Relaxed structures: InGaS2

Films of InGaS2 with (010) faces were cut to different thicknesses. Each has the bulk's composition, and bare surfaces. Indices refer to the conventional cell of the ordered crystal (P21/m). The in-plane lattice was held at the bulk's, and all atoms relaxed.

InGaS2 (P21/m), relaxed in PBEsol:
{"group": "P2_1/m", "cell": {"a": 6.66, "b": 3.667, "c": 9.187, "beta": 107.75}, "sites": [["Ga", "2e", 0.0679, 0.25, 0.6452], ["In", "2e", 0.2198, 0.75, 0.0475], ["S", "2e", 0.1595, 0.25, 0.4147], ["S", "2e", 0.3263, 0.25, 0.861]]}

InGaS2 (P21/m), relaxed in r2SCAN+rVV10:
{"group": "P2_1/m", "cell": {"a": 6.642, "b": 3.668, "c": 9.388, "beta": 109.72}, "sites": [["Ga", "2e", 0.0589, 0.25, 0.643], ["In", "2e", 0.2269, 0.75, 0.0514], ["S", "2e", 0.1697, 0.25, 0.4271], ["S", "2e", 0.3166, 0.25, 0.8616]]}

The (010) surface of InGaS2 (P21/m), 5.5 Å film, relaxed in HSE06:
12
Lattice="9.7676 -0.3592 0 -2.4044 6.4982 0 0 0 16.667" pbc="T T F"
In 9.115 1.18 6.16
S -0.246 4.436 6.187
S 3.698 5.468 6.396
Ga 1.544 5.484 6.687
Ga 6.133 0.208 8.333
S 3.757 0.619 8.333
S 7.569 1.92 8.333
In -1.866 5.232 8.333
Ga 1.544 5.484 9.98
S 3.698 5.468 10.271
In 9.115 1.18 10.507
S -0.246 4.436 10.48

The (010) surface of InGaS2 (P21/m), 5.5 Å film, relaxed in PBEsol:
12
Lattice="9.187 0 0 -2.0303 6.3434 0 0 0 16.667" pbc="T T F"
In 8.61 1.351 6.292
S -0.03 4.259 6.25
S 3.822 5.653 6.403
Ga 1.671 5.465 6.707
Ga 5.738 0.555 8.333
S 3.348 0.761 8.333
S 7.079 2.344 8.333
In -1.561 5.169 8.333
Ga 1.671 5.465 9.96
S 3.822 5.653 10.264
In 8.61 1.351 10.375
S -0.03 4.259 10.417

The (010) surface of InGaS2 (P21/m), 5.5 Å film, relaxed in r2SCAN:
12
Lattice="9.625 -0.2614 0 -2.3075 6.4065 0 0 0 16.667" pbc="T T F"
In 9.001 1.182 6.225
S -0.185 4.349 6.225
S 3.727 5.465 6.402
Ga 1.576 5.446 6.701
Ga 6.03 0.304 8.333
S 3.651 0.683 8.333
S 7.44 2.031 8.333
In -1.772 5.2 8.333
Ga 1.576 5.446 9.966
S 3.727 5.465 10.265
In 9.001 1.182 10.442
S -0.185 4.349 10.442

The (010) surface of InGaS2 (P21/m), 5.5 Å film, relaxed in r2SCAN+rVV10:
12
Lattice="9.3846 -0.1202 0 -2.159 6.2823 0 0 0 16.667" pbc="T T F"
In 8.804 1.237 6.247
S -0.121 4.27 6.234
S 3.77 5.441 6.412
Ga 1.618 5.398 6.705
Ga 5.885 0.414 8.333
S 3.509 0.761 8.333
S 7.26 2.162 8.333
In -1.69 5.114 8.333
Ga 1.618 5.398 9.962
S 3.77 5.441 10.255
In 8.804 1.237 10.42
S -0.121 4.27 10.433

The (010) surface of InGaS2 (P21/m), 7.3 Å film, relaxed in HSE06:
16
Lattice="9.7676 -0.3592 0 -2.4044 6.4982 0 0 0 18.5005" pbc="T T F"
S -0.356 4.72 5.949
S 3.511 5.543 6.395
Ga 1.361 5.753 6.734
In 0.274 2.343 7.368
In 7.603 4.928 7.946
Ga 6.058 0.295 8.267
S 3.723 0.833 8.385
S 7.458 1.948 8.696
S -0.095 4.191 9.805
S 3.64 5.306 10.116
Ga 1.306 5.844 10.233
In -0.24 1.211 10.554
In 7.09 3.796 11.133
Ga 6.002 0.386 11.767
S 3.852 0.596 12.106
S 7.719 1.419 12.551

The (010) surface of InGaS2 (P21/m), 7.3 Å film, relaxed in PBEsol:
16
Lattice="9.187 0 0 -2.0303 6.3434 0 0 0 18.5005" pbc="T T F"
S -0.164 4.595 5.955
S 3.697 5.55 6.46
Ga 1.53 5.658 6.754
In 0.356 2.229 7.4
In 7.29 5.239 7.975
Ga 5.759 0.519 8.299
S 3.401 0.95 8.347
S 7.015 2.284 8.746
S 0.141 4.06 9.754
S 3.755 5.393 10.154
Ga 1.398 5.824 10.202
In -0.134 1.104 10.526
In 6.801 4.115 11.1
Ga 5.627 0.686 11.746
S 3.459 0.793 12.04
S 7.32 1.749 12.545

The (010) surface of InGaS2 (P21/m), 7.3 Å film, relaxed in r2SCAN:
16
Lattice="9.625 -0.2614 0 -2.3075 6.4065 0 0 0 18.5005" pbc="T T F"
S -0.335 4.68 5.968
S 3.534 5.448 6.419
Ga 1.389 5.699 6.747
In 0.305 2.309 7.381
In 7.509 4.996 7.97
Ga 5.991 0.316 8.274
S 3.661 0.893 8.374
S 7.363 1.992 8.692
S -0.045 4.153 9.809
S 3.657 5.252 10.127
Ga 1.326 5.829 10.227
In -0.192 1.149 10.531
In 7.012 3.837 11.119
Ga 5.928 0.446 11.753
S 3.783 0.697 12.081
S 7.652 1.465 12.533

The (010) surface of InGaS2 (P21/m), 7.3 Å film, relaxed in r2SCAN+rVV10:
16
Lattice="9.3846 -0.1202 0 -2.159 6.2823 0 0 0 18.5005" pbc="T T F"
S -0.306 4.602 5.969
S 3.57 5.333 6.46
Ga 1.421 5.606 6.766
In 0.324 2.223 7.346
In 7.322 5.038 7.987
Ga 5.869 0.37 8.283
S 3.543 0.959 8.353
S 7.181 2.086 8.713
S 0.045 4.076 9.788
S 3.683 5.203 10.147
Ga 1.356 5.792 10.218
In -0.096 1.124 10.513
In 6.901 3.939 11.154
Ga 5.804 0.556 11.735
S 3.656 0.83 12.04
S 7.531 1.56 12.531

The (010) surface of InGaS2 (P21/m), 9.2 Å film, relaxed in HSE06:
20
Lattice="9.7676 -0.3592 0 -2.4044 6.4982 0 0 0 20.3339" pbc="T T F"
S -0.43 4.561 6.118
In 0.041 1.807 6.488
S 3.499 5.204 6.48
Ga 1.366 5.513 6.792
Ga 6.127 0.136 8.224
S 7.625 1.758 8.216
In 7.502 4.659 8.226
S 3.795 0.784 8.276
In -0.218 1.509 10.167
S -0.254 4.41 10.167
S 3.598 5.327 10.167
Ga 1.326 5.94 10.167
Ga 6.127 0.136 12.109
S 3.795 0.784 12.058
S 7.625 1.758 12.118
In 7.502 4.659 12.108
Ga 1.366 5.513 13.542
In 0.041 1.807 13.846
S 3.499 5.204 13.854
S -0.43 4.561 14.216

The (010) surface of InGaS2 (P21/m), 9.2 Å film, relaxed in PBEsol:
20
Lattice="9.187 0 0 -2.0303 6.3434 0 0 0 20.3339" pbc="T T F"
S -0.269 4.418 6.183
S 3.636 5.265 6.513
Ga 1.488 5.464 6.831
In 0.284 1.754 6.851
Ga 5.8 0.378 8.245
S 3.436 0.91 8.29
S 7.122 2.143 8.265
In 7.164 5.011 8.262
In -0.199 1.412 10.167
S -0.082 4.285 10.167
S 3.724 5.384 10.167
Ga 1.426 5.893 10.167
S 3.436 0.91 12.044
Ga 5.8 0.378 12.089
S 7.122 2.143 12.069
In 7.164 5.011 12.072
In 0.284 1.754 13.483
Ga 1.488 5.464 13.503
S 3.636 5.265 13.821
S -0.269 4.418 14.151

The (010) surface of InGaS2 (P21/m), 9.2 Å film, relaxed in r2SCAN:
20
Lattice="9.625 -0.2614 0 -2.3075 6.4065 0 0 0 20.3339" pbc="T T F"
S -0.408 4.505 6.155
S 3.507 5.146 6.494
In 0.189 1.817 6.683
Ga 1.38 5.479 6.813
Ga 6.046 0.174 8.233
S 7.505 1.824 8.231
S 3.714 0.844 8.287
In 7.408 4.709 8.258
In -0.215 1.438 10.167
S -0.206 4.346 10.167
S 3.62 5.266 10.167
Ga 1.349 5.899 10.167
S 3.714 0.844 12.047
Ga 6.046 0.174 12.101
S 7.505 1.824 12.103
In 7.408 4.709 12.076
Ga 1.38 5.479 13.521
In 0.189 1.817 13.651
S 3.507 5.146 13.84
S -0.408 4.505 14.179

The (010) surface of InGaS2 (P21/m), 9.2 Å film, relaxed in r2SCAN+rVV10:
20
Lattice="9.3846 -0.1202 0 -2.159 6.2823 0 0 0 20.3339" pbc="T T F"
S -0.372 4.446 6.169
S 3.539 5.078 6.518
In 0.272 1.787 6.749
Ga 1.412 5.423 6.832
Ga 5.926 0.241 8.245
S 3.595 0.918 8.297
S 7.325 1.937 8.251
In 7.232 4.776 8.282
In -0.15 1.391 10.167
S -0.135 4.264 10.167
S 3.657 5.2 10.167
Ga 1.389 5.843 10.167
S 3.595 0.918 12.037
Ga 5.926 0.241 12.089
S 7.325 1.937 12.083
In 7.232 4.776 12.052
Ga 1.412 5.423 13.502
In 0.272 1.787 13.585
S 3.539 5.078 13.816
S -0.372 4.446 14.165

The (010) surface of InGaS2 (P21/m), 11.0 Å film, relaxed in HSE06:
24
Lattice="9.7676 -0.3592 0 -2.4044 6.4982 0 0 0 22.1674" pbc="T T F"
S -0.411 4.411 6.08
In 0.073 1.675 6.561
S 3.506 4.991 6.562
Ga 1.369 5.357 6.808
In 7.463 4.563 8.105
Ga 6.119 0.014 8.224
S 3.802 0.67 8.231
S 7.594 1.652 8.192
S -0.299 4.379 10.087
In -0.21 1.474 10.173
S 3.566 5.253 10.226
Ga 1.288 5.898 10.185
S 3.798 0.886 11.942
Ga 6.075 0.241 11.983
In 7.574 4.665 11.995
S 7.663 1.76 12.08
S 3.561 5.469 13.936
Ga 1.244 6.125 13.944
S -0.231 4.487 13.975
In -0.099 1.576 14.062
Ga 5.995 0.782 15.359
S 3.858 1.148 15.605
In 7.29 4.464 15.606
S 7.774 1.728 16.087

The (010) surface of InGaS2 (P21/m), 11.0 Å film, relaxed in PBEsol:
24
Lattice="9.187 0 0 -2.0303 6.3434 0 0 0 22.1674" pbc="T T F"
S -0.22 4.3 6.131
S 3.689 5.042 6.629
In 0.302 1.658 6.901
Ga 1.531 5.309 6.858
In 7.155 4.925 8.145
S 3.488 0.801 8.247
Ga 5.837 0.259 8.266
S 7.127 2.044 8.299
S -0.078 4.236 10.054
In -0.133 1.369 10.209
Ga 1.418 5.85 10.183
S 3.725 5.32 10.253
S 3.432 1.023 11.914
Ga 5.739 0.494 11.984
In 7.289 4.975 11.958
S 7.235 2.108 12.114
S 0.03 4.299 13.868
S 3.669 5.543 13.921
Ga 1.32 6.085 13.902
In 0.002 1.418 14.022
Ga 5.625 1.035 15.31
In 6.855 4.685 15.266
S 3.467 1.301 15.538
S 7.377 2.044 16.036

The (010) surface of InGaS2 (P21/m), 11.0 Å film, relaxed in r2SCAN:
24
Lattice="9.625 -0.2614 0 -2.3075 6.4065 0 0 0 22.1674" pbc="T T F"
S -0.37 4.344 6.118
S 3.536 4.929 6.585
In 0.182 1.654 6.711
Ga 1.403 5.308 6.83
In 7.379 4.613 8.134
Ga 6.052 0.051 8.239
S 3.733 0.721 8.238
S 7.484 1.721 8.213
S -0.245 4.318 10.093
In -0.185 1.424 10.178
S 3.599 5.198 10.237
Ga 1.321 5.857 10.185
S 3.718 0.947 11.93
Ga 5.997 0.288 11.982
In 7.503 4.722 11.989
S 7.562 1.827 12.075
S 3.584 5.424 13.93
Ga 1.266 6.094 13.929
In -0.062 1.532 14.033
S -0.166 4.424 13.955
Ga 5.914 0.837 15.338
In 7.135 4.491 15.456
S 3.781 1.216 15.583
S 7.687 1.801 16.05

The (010) surface of InGaS2 (P21/m), 11.0 Å film, relaxed in r2SCAN+rVV10:
24
Lattice="9.3846 -0.1202 0 -2.159 6.2823 0 0 0 22.1674" pbc="T T F"
S -0.346 4.31 6.124
S 3.559 4.872 6.618
In 0.252 1.661 6.799
Ga 1.426 5.266 6.854
In 7.196 4.704 8.163
Ga 5.929 0.127 8.261
S 3.612 0.805 8.255
S 7.292 1.849 8.271
S -0.169 4.233 10.066
In -0.124 1.382 10.197
S 3.635 5.138 10.247
Ga 1.359 5.802 10.188
S 3.59 1.024 11.92
Ga 5.866 0.36 11.98
In 7.349 4.78 11.971
S 7.395 1.929 12.101
S -0.066 4.313 13.897
S 3.614 5.357 13.912
Ga 1.296 6.035 13.906
In 0.029 1.458 14.004
Ga 5.8 0.896 15.313
In 6.974 4.501 15.368
S 3.666 1.29 15.549
S 7.571 1.852 16.043
